Relaxed structures from a DFT study of H on As's site in GaAs (F-43m)

They can include metastable forms and reference structures, such as a clean host or a free molecule. Learned potentials proposed many of the starting structures, and made any amorphous part.

A periodic cell (As26Ga27H), relaxed in r2SCAN:
54
Lattice="-8.502 0 8.502 0 8.502 8.502 -8.502 8.502 0" pbc="T T T"
Ga -8.5 5.743 2.794
Ga -5.613 8.507 2.903
Ga -0.204 3.045 3.029
As -4.24 4.244 4.252
As -7.046 7.069 4.269
As -9.931 9.881 4.278
Ga -2.852 2.864 5.717
Ga -5.645 5.658 5.686
Ga -8.455 8.483 5.681
Ga -2.793 8.486 5.697
Ga -5.633 11.301 5.682
As -7.123 4.236 7.038
As -9.933 7.086 7.056
As -4.23 7.074 7.103
As -12.789 9.874 7.074
As -7.074 9.921 7.102
As -9.901 12.766 7.112
Ga -5.992 2.573 8.447
Ga -8.146 0.458 8.518
Ga -14.154 5.705 8.489
Ga -8.492 5.682 8.456
Ga -11.337 8.493 8.499
Ga -5.657 8.495 8.504
Ga -8.486 11.344 8.523
Ga -11.306 14.195 8.538
As -12.888 12.609 9.816
As -9.761 15.752 9.832
As -9.935 4.261 9.864
As -12.735 7.087 9.94
As -7.089 7.076 9.903
As -9.927 9.922 9.909
As -4.244 9.933 9.903
As -7.071 12.79 9.911
H -14.991 9.467 10.514
Ga -5.655 5.619 11.261
Ga -11.331 5.679 11.347
Ga -8.495 8.512 11.318
Ga -2.796 8.493 11.26
Ga -11.392 11.339 11.295
Ga -5.673 11.348 11.318
As -7.081 9.928 12.734
As -9.944 12.787 12.653
As -12.729 15.559 12.653
As -9.893 7.082 12.753
As -12.693 9.895 12.797
As -15.543 12.762 12.783
Ga -5.633 8.462 14.086
Ga -8.56 11.374 14.088
Ga -11.333 14.171 14.115
Ga -16.989 14.222 14.222
As -9.89 9.936 15.555
As -12.749 12.781 15.568
As -15.549 15.665 15.598
Ga -11.344 11.318 16.944

A periodic cell (As26Ga27H, charge +1, atomic moments summing to 0.5 μB), relaxed in r2SCAN:
54
Lattice="-8.502 0 8.502 0 8.502 8.502 -8.502 8.502 0" pbc="T T T"
Ga -5.649 5.667 0.022
Ga -8.467 5.695 2.825
Ga -2.845 5.69 2.857
Ga -0.221 3.065 3.026
As -4.258 4.252 4.246
As -7.049 7.165 4.173
As -9.947 9.892 4.266
Ga -5.668 5.692 5.642
Ga -2.848 8.481 5.65
Ga -8.482 2.858 5.658
Ga -2.869 2.864 5.699
Ga -11.313 5.681 5.655
Ga -0.019 5.675 5.687
Ga -8.457 8.51 5.652
Ga -5.641 11.32 5.689
As -7.061 4.214 7.115
As -9.876 7.085 7.053
As -4.257 7.085 7.084
As -12.752 9.872 7.11
As -7.075 9.925 7.09
As -9.913 12.742 7.1
Ga -0.149 8.414 8.331
Ga -2.867 5.641 8.48
Ga -8.472 5.674 8.477
Ga -11.278 8.48 8.49
Ga -5.675 8.496 8.499
Ga -8.491 11.332 8.514
Ga -2.87 11.332 8.489
Ga -14.207 11.21 8.591
As -9.951 4.283 9.867
As -12.715 7.09 9.899
As -7.084 7.083 9.92
As -9.905 9.921 9.925
As -4.269 9.926 9.907
As -12.774 12.705 9.945
As -7.076 12.758 9.918
As -9.932 15.583 9.923
H -14.698 9.73 10.114
Ga -14.091 8.619 11.242
Ga -5.657 5.68 11.322
Ga -8.492 8.506 11.333
Ga -2.864 8.511 11.308
Ga -5.675 11.336 11.336
Ga -11.295 11.352 11.357
As -9.882 12.787 12.747
As -12.741 15.585 12.744
As -9.904 7.086 12.756
As -12.72 9.943 12.76
As -7.083 9.92 12.754
As -15.547 12.762 12.777
Ga -5.657 8.506 14.145
As -9.955 9.961 15.54
As -12.747 12.781 15.576
As -15.551 15.585 15.588

A periodic cell (As63Ga64H, charge +1, atomic moments summing to 0.6 μB), relaxed in r2SCAN:
128
Lattice="-11.336 0 11.336 0 11.336 11.336 -11.336 11.336 0" pbc="T T T"
Ga -2.861 5.705 2.845
Ga -5.688 8.518 2.835
Ga -0.248 3.085 3.071
As -4.257 4.259 4.247
As -7.093 7.088 4.244
As -9.933 9.917 4.23
As -12.772 12.715 4.27
Ga -2.85 2.861 5.684
Ga -5.671 5.688 5.665
Ga -0.012 5.703 5.693
Ga -8.503 8.515 5.651
Ga -11.31 11.316 5.686
Ga -8.482 14.13 5.672
As -7.089 4.26 7.078
As -9.933 7.098 7.07
As -4.251 7.094 7.085
As -12.762 9.921 7.082
As -7.093 9.923 7.077
As -15.588 12.751 7.084
As -9.919 12.754 7.093
As -12.75 15.595 7.092
Ga -5.653 2.861 8.485
Ga -8.493 5.705 8.474
Ga -2.832 5.688 8.505
Ga -11.339 8.509 8.5
Ga -5.662 8.521 8.496
Ga -14.169 11.339 8.505
Ga -8.498 11.333 8.505
Ga -11.335 14.172 8.508
Ga -5.664 14.155 8.495
Ga -8.502 16.988 8.498
Ga -11.336 19.859 8.526
As -9.966 4.28 9.888
As -12.763 7.091 9.91
As -7.086 7.1 9.918
As -15.592 9.921 9.912
As -9.927 9.927 9.917
As -4.243 9.924 9.927
As -18.403 12.715 9.899
As -12.756 12.757 9.917
As -7.086 12.754 9.92
As -15.582 15.594 9.922
As -9.92 15.586 9.921
As -12.745 18.425 9.928
Ga -8.268 3.085 11.087
Ga -11.329 5.721 11.344
Ga -5.646 5.702 11.323
Ga -14.174 8.51 11.334
Ga -8.496 8.526 11.329
Ga -11.336 11.346 11.337
Ga -5.671 11.334 11.332
Ga -2.841 14.132 11.31
Ga -14.165 14.172 11.338
Ga -8.502 14.169 11.335
Ga -11.332 17.003 11.341
Ga -5.665 16.988 11.334
Ga -14.147 19.858 11.336
Ga -16.989 11.318 11.363
Ga -22.507 11.398 11.499
As -12.782 4.278 12.707
As -15.603 7.099 12.742
As -18.446 9.92 12.741
As -12.756 9.928 12.746
As -9.921 7.122 12.753
As -7.084 9.927 12.759
H -21.212 11.916 12.802
As -15.581 12.754 12.754
As -9.92 12.758 12.753
As -4.258 12.755 12.752
As -18.402 15.607 12.793
As -12.754 15.586 12.753
As -7.087 15.587 12.753
As -15.573 18.435 12.763
As -9.92 18.423 12.754
As -12.718 21.269 12.764
Ga -19.995 11.355 14.02
Ga -2.851 11.317 14.143
Ga -8.515 5.716 14.159
Ga -11.344 8.527 14.176
Ga -5.669 8.508 14.172
Ga -14.168 11.334 14.175
Ga -8.504 11.346 14.169
Ga -17.003 14.13 14.191
Ga -11.338 14.169 14.17
Ga -5.674 14.173 14.167
Ga -14.178 16.986 14.172
Ga -8.508 17.003 14.165
Ga -11.355 19.812 14.188
As -18.501 12.717 15.51
As -12.754 7.101 15.588
As -15.597 9.924 15.58
As -9.913 9.927 15.589
As -12.753 12.755 15.587
As -7.084 12.758 15.589
As -21.216 15.609 15.61
As -15.596 15.573 15.589
As -9.92 15.586 15.585
As -18.416 18.424 15.593
As -12.767 18.397 15.597
As -15.585 21.256 15.592
Ga -14.177 8.522 17.011
Ga -8.501 8.509 17.004
Ga -17.037 11.343 16.973
Ga -11.341 11.335 17.002
Ga -5.673 11.339 16.999
Ga -14.179 14.154 17.01
Ga -8.505 14.173 16.997
Ga -17.005 16.992 17.005
Ga -11.34 16.987 17.007
Ga -14.172 19.828 17.003
As -12.746 9.925 18.43
As -15.593 12.735 18.417
As -9.921 12.756 18.415
As -18.421 15.575 18.415
As -12.759 15.576 18.424
As -21.245 18.436 18.437
As -15.589 18.415 18.42
As -18.416 21.256 18.423
Ga -8.529 11.317 19.82
Ga -11.364 14.132 19.831
Ga -14.174 16.993 19.835
Ga -17.006 19.828 19.837
Ga -14.147 11.344 19.862
As -18.412 18.398 21.244
As -12.685 12.718 21.324
As -15.584 15.576 21.251
As -21.244 21.268 21.29
Ga -19.822 19.813 22.655

A periodic cell (As63Ga64H, charge +2), relaxed in r2SCAN:
128
Lattice="-11.336 0 11.336 0 11.336 11.336 -11.336 11.336 0" pbc="T T T"
Ga -2.856 5.688 2.853
Ga -5.647 8.476 2.851
Ga -0.255 3.111 3.083
Ga -8.228 11.078 3.093
As -4.258 4.249 4.252
As -7.085 7.076 4.254
As -9.955 9.898 4.271
As -12.77 12.716 4.266
Ga -8.502 2.835 5.667
Ga -2.862 2.848 5.694
Ga -5.669 5.664 5.679
Ga -0.022 5.687 5.689
Ga -14.173 8.503 5.668
Ga -8.488 8.47 5.698
Ga -2.841 8.496 5.672
Ga -11.326 11.347 5.713
Ga -5.645 11.319 5.692
Ga -8.516 14.159 5.714
As -7.088 4.248 7.086
As -9.929 7.072 7.099
As -4.253 7.082 7.086
As -12.76 9.918 7.087
As -7.085 9.916 7.091
As -15.602 12.748 7.098
As -9.92 12.752 7.117
As -12.756 15.584 7.091
Ga -8.48 0.034 8.48
Ga -5.684 2.841 8.516
Ga -11.309 2.862 8.475
Ga -14.17 5.675 8.498
Ga -8.494 5.66 8.51
Ga -2.848 5.663 8.503
Ga -17.006 8.509 8.5
Ga -11.334 8.509 8.505
Ga -5.668 8.492 8.503
Ga -0.02 8.476 8.48
Ga -14.17 11.342 8.506
Ga -8.498 11.324 8.519
Ga -2.857 11.319 8.479
Ga -11.348 14.173 8.52
Ga -5.679 14.171 8.511
Ga -8.507 16.997 8.51
As -9.909 4.239 9.931
As -12.758 7.093 9.913
As -7.087 7.084 9.919
As -15.589 9.922 9.916
As -9.922 9.917 9.925
As -4.256 9.917 9.919
As -18.451 12.773 9.945
As -12.758 12.752 9.925
As -7.09 12.752 9.922
As -15.592 15.583 9.921
As -9.921 15.582 9.923
As -12.758 18.411 9.918
Ga -0.259 11.081 11.059
Ga -11.308 5.698 11.306
Ga -5.681 5.657 11.327
Ga -14.165 8.515 11.333
Ga -8.501 8.503 11.333
Ga -2.865 8.47 11.321
Ga -11.336 11.339 11.338
Ga -5.686 11.324 11.33
Ga -16.987 11.37 11.311
Ga -14.172 14.171 11.335
Ga -8.508 14.165 11.341
Ga -2.884 14.16 11.347
Ga -11.349 16.985 11.331
Ga -5.679 16.998 11.338
Ga -8.518 19.794 11.349
Ga -19.909 14.126 11.396
H -20.854 13.222 12.325
As -12.776 4.285 12.7
As -15.585 7.084 12.735
As -18.391 9.897 12.708
As -18.442 15.57 12.738
As -9.924 7.098 12.754
As -12.754 9.923 12.752
As -7.093 9.917 12.754
As -15.582 12.751 12.755
As -9.921 12.752 12.753
As -4.284 12.752 12.752
As -12.758 15.58 12.754
As -7.09 15.583 12.753
As -15.604 18.407 12.76
As -9.921 18.388 12.753
As -12.773 21.235 12.787
Ga -8.477 5.695 14.138
Ga -16.983 14.196 14.139
Ga -11.339 8.513 14.17
Ga -5.673 8.508 14.165
Ga -14.164 11.337 14.171
Ga -8.506 11.339 14.168
Ga -2.881 11.346 14.158
Ga -11.335 14.168 14.167
Ga -5.687 14.173 14.18
Ga -14.168 17 14.165
Ga -8.498 16.985 14.181
Ga -11.326 19.791 14.158
As -12.753 7.091 15.585
As -15.583 9.919 15.585
As -9.921 9.923 15.585
As -18.391 12.8 15.61
As -12.753 12.755 15.584
As -7.093 12.751 15.589
As -21.207 15.62 15.607
As -15.588 15.593 15.587
As -9.922 15.58 15.589
As -18.42 18.427 15.587
As -12.759 18.42 15.589
As -15.591 21.253 15.591
Ga -8.503 8.513 16.995
Ga -11.34 11.337 16.995
Ga -5.674 11.342 17.001
Ga -14.163 14.175 16.993
Ga -17.005 17.01 16.999
Ga -11.334 17.001 16.998
As -12.754 9.918 18.415
As -15.587 12.773 18.421
As -9.924 12.752 18.411
As -18.419 15.594 18.422
As -12.757 15.594 18.417
As -21.241 18.42 18.417
As -15.592 18.424 18.421
As -18.421 21.257 18.418
As -12.777 12.802 21.223
As -15.591 15.595 21.249
As -21.211 21.233 21.222
As -18.42 18.421 21.25

A periodic cell (As63Ga64H), relaxed in r2SCAN:
128
Lattice="-11.336 0 11.336 0 11.336 11.336 -11.336 11.336 0" pbc="T T T"
Ga -8.5 5.687 2.826
Ga -2.847 5.684 2.845
Ga -5.673 8.515 2.846
Ga -11.323 8.581 2.8
Ga -8.478 11.342 2.95
Ga -0.231 3.068 3.077
As -4.247 4.246 4.253
As -7.075 7.082 4.263
As -9.887 9.886 4.304
As -12.765 12.707 4.282
Ga -5.663 5.665 5.679
Ga -8.482 8.478 5.711
Ga -2.822 8.5 5.676
Ga -11.294 11.312 5.699
Ga -5.625 11.322 5.722
Ga -8.47 14.134 5.7
Ga -14.182 14.184 5.701
Ga -11.342 17.021 5.701
As -7.088 4.243 7.082
As -9.926 7.07 7.094
As -4.243 7.084 7.095
As -12.761 9.919 7.084
As -7.059 9.901 7.12
As -15.603 12.746 7.089
As -9.911 12.752 7.113
As -12.753 15.594 7.112
Ga -5.698 2.827 8.522
Ga -8.506 5.65 8.505
Ga -11.338 8.502 8.497
Ga -5.649 8.483 8.542
Ga -14.176 11.336 8.504
Ga -8.488 11.325 8.517
Ga -11.333 14.172 8.523
Ga -14.177 17.018 8.534
As -9.958 4.235 9.876
As -12.771 7.09 9.904
As -7.093 7.057 9.933
As -15.604 9.924 9.913
As -9.919 9.913 9.92
As -4.224 9.929 9.931
As -18.47 12.731 9.918
As -12.758 12.75 9.923
As -7.075 12.759 9.919
As -15.603 15.576 9.929
As -9.911 15.599 9.924
As -12.737 18.443 9.93
Ga -10.946 0.457 11.269
Ga -8.945 2.454 11.279
Ga -17.008 5.686 11.325
Ga -11.318 5.686 11.29
Ga -19.829 8.541 11.338
Ga -14.18 8.51 11.324
Ga -8.502 8.495 11.333
Ga -17.031 11.335 11.334
Ga -11.336 11.334 11.334
Ga -5.66 11.339 11.334
Ga -14.179 14.164 11.342
Ga -8.495 14.176 11.334
Ga -11.324 17.02 11.345
Ga -17.085 16.912 11.361
Ga -14.074 19.928 11.36
As -12.765 4.269 12.703
As -9.923 7.077 12.745
As -12.761 9.919 12.745
As -7.079 9.915 12.742
As -15.607 12.75 12.748
As -9.918 12.757 12.743
As -4.241 12.76 12.747
As -18.622 15.371 12.658
As -12.757 15.596 12.742
As -7.081 15.603 12.745
As -15.582 18.422 12.705
As -9.91 18.451 12.75
As -12.535 21.464 12.654
As -15.591 7.096 12.752
As -18.434 9.946 12.791
H -20.764 12.343 13.54
Ga -8.479 5.619 14.093
Ga -2.784 11.315 14.095
Ga -17.069 14.162 14.137
Ga -14.181 17.024 14.148
Ga -16.987 19.823 14.141
Ga -11.335 8.505 14.155
Ga -14.18 11.34 14.162
Ga -8.497 11.337 14.153
Ga -11.339 14.179 14.156
Ga -5.668 14.177 14.156
As -15.622 15.591 15.529
As -18.422 18.39 15.533
As -12.746 18.465 15.532
As -15.558 21.261 15.535
As -12.741 7.083 15.586
As -15.575 9.916 15.6
As -9.918 9.921 15.568
As -12.757 12.757 15.569
As -7.083 12.759 15.569
As -21.203 15.601 15.618
As -9.916 15.597 15.568
As -18.361 12.73 15.655
Ga -8.494 8.481 16.953
Ga -11.33 11.35 16.988
Ga -5.644 11.336 16.956
Ga -14.201 14.181 16.953
Ga -8.509 14.171 16.99
Ga -17.006 17.003 16.977
Ga -11.338 17.04 16.954
Ga -14.164 19.847 16.976
As -12.789 15.629 18.335
As -18.4 21.238 18.349
As -12.739 9.928 18.414
As -15.555 12.766 18.439
As -9.918 12.759 18.409
As -18.417 15.604 18.422
As -21.242 18.445 18.426
As -15.593 18.434 18.389
Ga -14.142 11.342 19.848
Ga -16.999 14.178 19.833
Ga -11.387 14.228 19.752
Ga -19.831 17.019 19.844
Ga -14.179 17.018 19.802
Ga -17.005 19.848 19.811
Ga -19.8 22.641 19.778
Ga -11.326 8.539 19.858
As -12.734 12.805 21.212
As -15.59 15.612 21.239
As -18.419 18.45 21.25
As -21.224 21.307 21.25
Ga -14.188 14.159 22.628

A periodic cell (As63Ga64H, charge -2), relaxed in r2SCAN:
128
Lattice="-11.336 0 11.336 0 11.336 11.336 -11.336 11.336 0" pbc="T T T"
Ga -8.514 8.55 0.048
Ga -5.637 2.818 2.832
Ga -8.497 5.664 2.839
Ga -5.711 8.535 2.825
Ga -11.33 8.509 2.852
Ga -14.114 11.384 2.922
Ga -8.675 11.508 2.981
As -12.553 12.836 4.081
As -4.197 4.22 4.234
As -7.075 7.073 4.259
As -9.944 9.893 4.319
Ga -5.63 5.635 5.641
Ga -11.42 11.36 5.641
Ga -14.083 14.056 5.57
Ga -8.496 2.832 5.674
Ga -11.339 5.678 5.685
Ga -14.178 8.52 5.696
Ga -8.502 8.489 5.675
Ga -17.004 11.334 5.696
As -12.732 15.533 7.027
As -7.073 4.253 7.082
As -9.92 7.097 7.097
As -4.234 7.064 7.072
As -12.766 9.929 7.12
As -7.072 9.909 7.087
As -9.909 12.739 7.056
As -15.592 12.77 7.095
Ga -11.327 2.845 8.517
Ga -14.176 5.687 8.53
Ga -8.5 5.677 8.489
Ga -17.018 8.524 8.532
Ga -11.349 8.508 8.52
Ga -5.653 8.492 8.494
Ga -14.203 11.338 8.522
Ga -8.501 11.341 8.49
Ga -11.317 14.149 8.478
Ga -17.047 14.153 8.545
Ga -14.137 16.961 8.455
Ga -19.852 11.377 8.563
As -9.94 4.321 9.895
As -12.768 7.111 9.943
As -7.068 7.082 9.913
As -9.905 9.917 9.924
As -4.241 9.909 9.914
As -7.074 12.744 9.923
As -12.749 12.751 9.919
As -15.569 15.581 9.903
As -9.916 15.577 9.918
As -12.751 18.395 9.9
As -15.636 9.957 9.968
As -18.538 12.837 10.04
Ga -17.004 5.685 11.345
Ga -8.495 8.487 11.345
Ga -11.335 11.329 11.337
Ga -5.64 11.344 11.348
Ga -0.174 11.273 11.279
Ga -14.167 14.165 11.339
Ga -8.49 14.168 11.339
Ga -16.953 17.026 11.327
Ga -11.331 16.997 11.336
Ga -14.164 19.817 11.331
Ga -14.119 2.898 11.39
Ga -11.413 5.638 11.37
Ga -14.204 8.514 11.352
Ga -17.089 11.372 11.381
Ga -8.668 2.988 11.504
H -22.141 12.299 12.293
As -9.9 7.054 12.747
As -12.553 4.066 12.831
As -15.588 7.078 12.782
As -12.747 9.912 12.761
As -7.071 9.918 12.752
As -18.539 10.03 12.844
As -4.212 12.742 12.761
As -15.591 12.758 12.763
As -9.915 12.75 12.757
As -12.753 15.588 12.762
As -7.075 15.58 12.763
As -18.347 15.655 12.75
As -15.57 18.433 12.761
As -9.923 18.417 12.764
As -12.81 21.215 12.784
Ga -21.278 13.478 13.462
Ga -14.077 5.556 14.075
Ga -11.313 8.472 14.159
Ga -14.169 11.334 14.171
Ga -8.491 11.332 14.175
Ga -17 14.186 14.186
Ga -11.334 14.169 14.178
Ga -19.801 16.992 14.212
Ga -14.164 17.014 14.187
Ga -16.99 19.85 14.188
As -21.206 15.399 15.412
As -12.731 7.025 15.546
As -15.57 9.899 15.587
As -9.915 9.914 15.587
As -12.755 12.755 15.597
As -7.076 12.751 15.593
As -15.58 15.602 15.606
As -9.921 15.59 15.599
As -18.407 18.447 15.611
As -12.757 18.433 15.608
As -15.585 21.268 15.602
As -18.344 12.749 15.652
Ga -22.619 16.866 16.873
Ga -14.14 8.453 16.972
Ga -16.96 11.324 17.028
Ga -11.331 11.332 17.006
Ga -19.799 14.198 16.999
Ga -14.164 14.184 17.02
Ga -17.002 17.021 17.029
Ga -19.835 19.847 17.029
As -12.751 9.896 18.403
As -15.573 12.758 18.436
As -9.921 12.757 18.427
As -12.755 15.601 18.441
As -21.263 18.36 18.367
As -15.594 18.439 18.45
As -18.407 15.602 18.454
As -18.445 21.283 18.465
Ga -14.169 11.328 19.82
Ga -22.663 19.803 19.81
Ga -16.989 14.18 19.86
Ga -19.836 17.018 19.852
As -12.807 12.774 21.216
As -15.583 15.595 21.279
As -18.443 18.452 21.289
As -21.288 21.257 21.267

A periodic cell (As63Ga64H, charge -1, atomic moments summing to 0.6 μB), relaxed in r2SCAN:
128
Lattice="-11.336 0 11.336 0 11.336 11.336 -11.336 11.336 0" pbc="T T T"
Ga -11.172 11.312 0.16
Ga -8.66 11.283 2.682
Ga -5.666 8.473 2.836
Ga -14.093 11.358 2.83
As -12.548 12.832 4.045
As -4.228 4.24 4.24
As -7.079 7.053 4.261
As -9.922 9.867 4.254
Ga -11.336 11.358 5.592
Ga -14.079 14.142 5.576
Ga -5.658 5.635 5.68
Ga -14.17 8.511 5.665
Ga -8.504 8.472 5.675
Ga -2.839 8.507 5.671
Ga -16.986 11.349 5.687
As -12.755 9.962 7.048
As -7.098 4.239 7.11
As -9.929 7.068 7.102
As -4.253 7.077 7.085
As -7.091 9.913 7.076
As -15.588 12.798 7.085
As -9.922 12.75 7.053
As -12.744 15.577 7.06
Ga -11.344 2.828 8.545
Ga -14.173 5.678 8.501
Ga -8.515 5.654 8.535
Ga -17.009 8.511 8.504
Ga -11.346 8.538 8.472
Ga -5.667 8.507 8.5
Ga -14.192 11.349 8.483
Ga -8.507 11.344 8.484
Ga -11.333 14.158 8.484
Ga -14.184 16.973 8.49
Ga -11.338 19.813 8.502
Ga -19.841 11.358 8.581
Ga -17.098 14.141 8.594
As -7.09 7.095 9.921
As -12.783 7.15 9.891
As -9.921 9.931 9.91
As -4.242 9.913 9.923
As -15.626 9.962 9.92
As -7.079 12.747 9.911
As -12.765 12.756 9.909
As -15.614 15.576 9.93
As -9.92 15.576 9.909
As -12.763 18.39 9.911
As -9.952 4.265 9.96
As -18.63 12.835 10.126
Ga -14.127 2.829 11.331
Ga -11.378 5.731 11.297
Ga -5.702 5.656 11.346
Ga -14.203 8.538 11.329
Ga -8.508 8.515 11.34
Ga -11.345 11.343 11.329
Ga -5.652 11.343 11.339
Ga -17.085 11.358 11.337
Ga -14.191 14.157 11.342
Ga -8.498 14.164 11.329
Ga -11.337 16.988 11.337
Ga -14.172 19.814 11.336
Ga -8.485 19.8 11.317
Ga -8.929 2.864 11.754
As -12.714 4.266 12.725
As -15.574 7.07 12.747
As -12.746 21.214 12.75
As -9.921 7.1 12.753
As -18.422 9.869 12.754
As -12.764 9.931 12.753
As -7.078 9.931 12.753
H -21.228 11.602 12.776
As -15.623 12.749 12.752
As -4.22 12.749 12.752
As -9.921 12.754 12.753
As -18.467 15.601 12.778
As -12.765 15.575 12.753
As -7.077 15.575 12.752
As -15.604 18.408 12.759
As -9.92 18.404 12.753
Ga -10.923 2.865 13.755
Ga -14.14 5.655 14.159
Ga -11.335 8.516 14.167
Ga -5.638 8.539 14.177
Ga -14.191 11.343 14.167
Ga -8.497 11.343 14.177
Ga -17.054 14.165 14.17
Ga -11.345 14.164 14.177
Ga -5.652 14.157 14.164
Ga -14.192 16.982 14.177
Ga -8.505 16.987 14.169
Ga -19.801 17.067 14.209
Ga -11.357 19.799 14.188
As -18.51 12.708 15.501
As -21.232 15.605 15.546
As -12.753 7.095 15.584
As -15.599 9.913 15.583
As -9.921 9.931 15.596
As -12.763 12.746 15.595
As -7.077 12.756 15.596
As -15.613 15.568 15.591
As -9.921 15.575 15.597
As -12.772 18.387 15.602
As -18.395 18.486 15.613
As -15.551 21.299 15.585
Ga -11.328 5.658 16.974
Ga -8.497 8.538 17.034
Ga -17.047 11.344 16.964
Ga -11.335 11.343 17.023
Ga -19.84 14.166 16.957
Ga -14.184 14.165 17.013
Ga -8.51 14.156 17.022
Ga -17.006 17.014 17.004
Ga -11.347 16.982 17.022
As -12.751 9.913 18.431
As -15.594 12.731 18.416
As -18.418 15.568 18.397
As -12.763 15.568 18.441
As -21.251 18.409 18.407
As -15.589 18.431 18.42
As -9.92 12.749 18.454
As -18.424 21.299 18.457
Ga -16.997 14.166 19.827
Ga -19.832 16.984 19.818
Ga -14.139 11.346 19.871
As -15.567 15.568 21.248
As -18.406 18.388 21.238
As -12.677 12.707 21.332
As -21.258 21.212 21.26
Ga -16.986 16.983 22.664

A periodic cell (As63Ga64H, charge +1, atomic moments summing to 0.5 μB), relaxed in r2SCAN:
128
Lattice="-11.336 0 11.336 0 11.336 11.336 -11.336 11.336 0" pbc="T T T"
Ga -8.504 5.672 2.834
Ga -2.858 5.682 2.847
Ga -11.333 8.512 2.835
Ga -5.666 8.494 2.844
Ga -0.23 3.018 3.02
As -9.9 9.914 4.249
As -4.255 4.244 4.252
As -7.08 7.074 4.257
As -12.774 12.699 4.271
Ga -2.849 2.843 5.685
Ga -5.663 5.667 5.674
Ga -0.016 5.684 5.684
Ga -8.492 8.495 5.67
Ga -2.837 8.501 5.674
Ga -11.305 11.306 5.685
Ga -5.666 11.323 5.67
Ga -8.487 14.137 5.679
As -7.085 4.244 7.083
As -9.927 7.084 7.077
As -4.251 7.084 7.087
As -12.759 9.911 7.081
As -7.084 9.912 7.089
As -15.589 12.736 7.085
As -9.921 12.749 7.093
As -12.755 15.585 7.09
Ga -5.653 2.842 8.489
Ga -8.491 5.683 8.48
Ga -2.833 5.68 8.504
Ga -11.341 8.497 8.498
Ga -5.663 8.502 8.502
Ga -0.007 8.528 8.522
Ga -14.167 11.327 8.505
Ga -8.499 11.328 8.503
Ga -2.854 11.332 8.484
Ga -11.339 14.169 8.508
Ga -5.683 14.168 8.487
Ga -8.512 17.006 8.5
As -9.973 4.261 9.883
As -12.764 7.082 9.909
As -7.088 7.084 9.918
As -15.59 9.91 9.914
As -9.928 9.917 9.912
As -4.254 9.922 9.918
As -18.401 12.697 9.9
As -12.757 12.748 9.917
As -7.091 12.756 9.913
As -15.583 15.585 9.918
As -9.924 15.59 9.918
As -12.751 18.429 9.922
Ga -8.309 3.025 11.104
Ga -11.338 5.7 11.337
Ga -5.651 5.684 11.322
Ga -19.837 8.511 11.341
Ga -14.175 8.496 11.334
Ga -8.502 8.514 11.324
Ga -2.816 8.528 11.33
Ga -11.339 11.334 11.335
Ga -5.677 11.336 11.326
Ga -14.165 14.169 11.334
Ga -8.507 14.17 11.332
Ga -2.881 14.156 11.296
Ga -11.336 17.01 11.338
Ga -5.683 17.007 11.331
Ga -11.304 0.123 11.372
Ga -16.986 11.304 11.368
As -12.791 4.261 12.701
As -15.596 7.083 12.746
As -9.929 7.108 12.745
As -12.762 9.918 12.745
As -7.09 9.922 12.749
As -9.925 12.754 12.749
As -4.266 12.755 12.747
As -12.756 15.59 12.749
As -12.719 21.292 12.748
As -18.422 9.912 12.773
As -15.579 12.749 12.751
As -18.414 15.583 12.781
As -7.091 15.589 12.751
As -15.581 18.436 12.751
As -9.92 18.427 12.754
H -20.773 12.271 13.228
Ga -2.859 11.317 14.142
Ga -8.524 5.693 14.15
Ga -11.351 8.514 14.172
Ga -5.679 8.502 14.163
Ga -14.171 11.328 14.174
Ga -8.51 11.338 14.165
Ga -19.853 11.354 14.153
Ga -16.991 14.137 14.187
Ga -11.341 14.17 14.167
Ga -5.678 14.172 14.166
Ga -14.173 17.006 14.162
As -12.756 7.084 15.584
As -15.584 9.911 15.588
As -9.926 9.922 15.583
As -18.42 12.728 15.587
As -12.76 12.755 15.582
As -7.091 12.754 15.583
As -21.23 15.581 15.592
As -15.595 15.594 15.577
As -9.923 15.588 15.582
As -18.432 18.417 15.578
As -12.757 18.428 15.576
As -15.596 21.25 15.584
Ga -8.511 8.502 16.996
Ga -11.348 11.336 16.997
Ga -5.679 11.334 16.994
Ga -14.185 14.168 16.99
Ga -8.507 14.172 16.996
Ga -17.013 17.003 16.997
Ga -11.343 17.007 16.989
Ga -14.175 19.833 16.996
As -12.756 9.922 18.42
As -15.599 12.757 18.409
As -9.927 12.755 18.408
As -18.433 15.594 18.412
As -12.772 15.599 18.398
As -21.259 18.435 18.428
As -15.598 18.424 18.411
As -18.425 21.25 18.414
Ga -8.532 11.316 19.815
Ga -11.379 14.155 19.794
Ga -14.184 17.005 19.825
Ga -17.012 19.833 19.835
As -12.778 12.762 21.233
As -15.612 15.599 21.237
As -18.433 18.427 21.252
As -21.262 21.292 21.293

A periodic cell (As26Ga27H), relaxed in r2SCAN:
54
Lattice="-8.502 0 8.502 0 8.502 8.502 -8.502 8.502 0" pbc="T T T"
Ga -2.857 5.656 2.824
Ga -5.701 8.437 2.833
Ga -0.207 2.991 2.929
As -4.265 4.221 4.227
As -9.948 9.865 4.239
As -7.097 7.028 4.26
Ga -2.854 8.481 5.642
Ga -5.686 11.284 5.638
Ga -2.854 2.851 5.673
Ga -5.663 5.645 5.651
Ga -8.497 8.46 5.658
As -7.17 4.247 6.999
As -9.971 7.07 7.037
As -4.266 7.063 7.073
As -12.792 9.864 7.052
As -7.111 9.899 7.072
As -9.922 12.751 7.082
Ga -5.824 2.776 8.367
Ga -8.538 5.671 8.445
Ga -2.809 5.701 8.498
Ga -11.364 8.47 8.492
Ga -5.69 8.481 8.479
Ga -8.516 11.323 8.495
Ga -16.707 8.901 8.635
As -9.983 4.247 9.831
As -12.849 12.67 9.845
As -12.763 7.047 9.906
As -7.126 7.066 9.879
As -9.948 9.901 9.889
As -4.28 9.915 9.882
As -7.106 12.76 9.893
As -9.82 15.705 9.861
H -15.187 9.152 10.372
Ga -5.699 5.638 11.266
Ga -8.528 8.49 11.306
Ga -2.853 8.478 11.265
Ga -11.407 11.3 11.29
Ga -5.702 11.328 11.299
Ga -8.543 14.183 11.301
As -9.93 7.062 12.729
As -12.79 9.867 12.72
As -7.115 9.912 12.715
As -15.589 12.741 12.736
As -9.981 12.739 12.673
As -12.775 15.555 12.676
Ga -5.689 8.462 14.098
Ga -8.597 11.312 14.099
Ga -11.374 14.144 14.11
Ga -8.513 5.712 14.199
As -12.79 12.739 15.535
As -9.926 9.869 15.556
As -15.588 15.657 15.614
Ga -11.376 11.289 16.911
Ga -14.186 14.168 16.961
